Crystal record: Li4Ti3Cr2O12 (P-1)

The starting structure is that of Na4Ti5O12 (P-3), with the Ti on one of its sites replaced by Cr, and Na replaced by Li.

Method
VASP relaxed the atoms and the lattice in PBE+U, with PBE PAW potentials (Li_sv, O, Ti_pv, Cr_pv), a 520 eV cutoff, Gaussian smearing of 0.05 eV, U = 3.7 eV on Cr d and 5×5×3 k-points along the computed cell's own vectors. r2SCAN was run once at that geometry, with no U, from the same starting spins. Its potential for Cr has the 3p shell in the core. The spins are collinear and spin–orbit coupling is left out, so no moment has an orbital part. An atom's moment is the part within a sphere round it, so the atoms' moments needn't add up to the cell's. In a test, such moments on V to Ni lay typically 0.2 to 0.4 μB from measured ordered moments. In a test, a search of spin orders like the one below ended with antiparallel spins for three in four known antiferromagnets, and with parallel ones for seven in eight ferromagnets.

Computing times, on virtual CPUs of a shared server
Method | k-points | Work | Runs | Total CPU time
PBE+U (VASP) | 5×5×3 | 1 cell of 21 atoms, relaxed | 22 | 9.9 h
r2SCAN (VASP) | 5×5×3 | 1 cell of 21 atoms, fixed geometry | 1 | 55 min
A total includes any relaxation, mostly from another method's geometry, and further runs for band edges, spin states, other properties or references, whose cells and meshes can differ.

The PBE+U formation energy is against the pure elements, each relaxed by the same method but with no U on Cr. It includes the fitted corrections of Wang et al. (2021) that the Materials Project uses: −0.687 eV for each O and −1.999 eV for each Cr. In a test on known compounds, such values lay typically 0.05 eV per atom from measured enthalpies, and over 0.18 in one case of ten. It doesn't show whether the crystal is stable against other compounds.

Structure
The crystal is triclinic, P-1 (No. 2), with a = 5.055 Å, b = 5.091 Å, c = 9.447 Å, α = 88.6°, β = 88.6°, γ = 60.8°. These and the sites are of the conventional cell, and the computed one has 21 atoms.

Element | Site | Position | Spin moment in PBE+U (μB) | Spin moment in r2SCAN (μB)
Li | 2i | 0.6616, 0.1715, 0.4100 | 0.00 | 0.00
Li | 2i | 0.0112, 0.4965, 0.1908 | 0.00 | 0.00
O | 2i | 0.6287, 0.5094, 0.1148 | −0.08 | −0.06
O | 2i | 0.3748, 0.1075, 0.1178 | −0.05 | −0.04
O | 2i | 0.0340, 0.8650, 0.1191 | −0.07 | −0.06
O | 2i | 0.2888, 0.5439, 0.3745 | 0.00 | 0.00
O | 2i | 0.0422, 0.1725, 0.3763 | 0.00 | 0.00
O | 2i | 0.3286, 0.2106, 0.6222 | 0.00 | 0.00
Ti | 1g | 0, 1/2, 1/2 | 0.00 | 0.00
Ti | 2i | 0.3334, 0.8472, 0.2803 | 0.01 | 0.02
Cr | 2i | 0.6696, 0.1792, 0.0201 | 2.17 | 2.11

Results
Property | Method and value
Net spin moment of the 21-atom cell | PBE+U gives 4.00 μB, r2SCAN gives 3.99 μB
Formation energy | PBE+U gives −2.768 eV/atom
Volume | PBE+U gives 10.10 Å³ per atom

In PBE+U the state given has parallel spins, and a gap at the computed k-points. Its spins started with sizes of 0.6 μB on Ti and 4 μB on Cr. The crystal was first relaxed from a start with parallel spins, and one other pattern of signs was then tried at that geometry. The first state was taken further. The other had antiparallel spins that cancel, and lay 260 meV per atom of Cr above it. An order that wasn't tried may lie lower. While the symmetry was kept, the lowest of these states had partly filled d levels and no gap. So it was relaxed again with no symmetry, which lets the d orbitals fill otherwise. That lowered it by 17 meV per atom, and gave the structure and values here. The orders weren't compared again. Any distortions of under 0.02 Å were then averaged out. The crystal started in the space group P-3 and ended in P-1. That change may belong to this one state at 0 K, and need not be seen in a sample.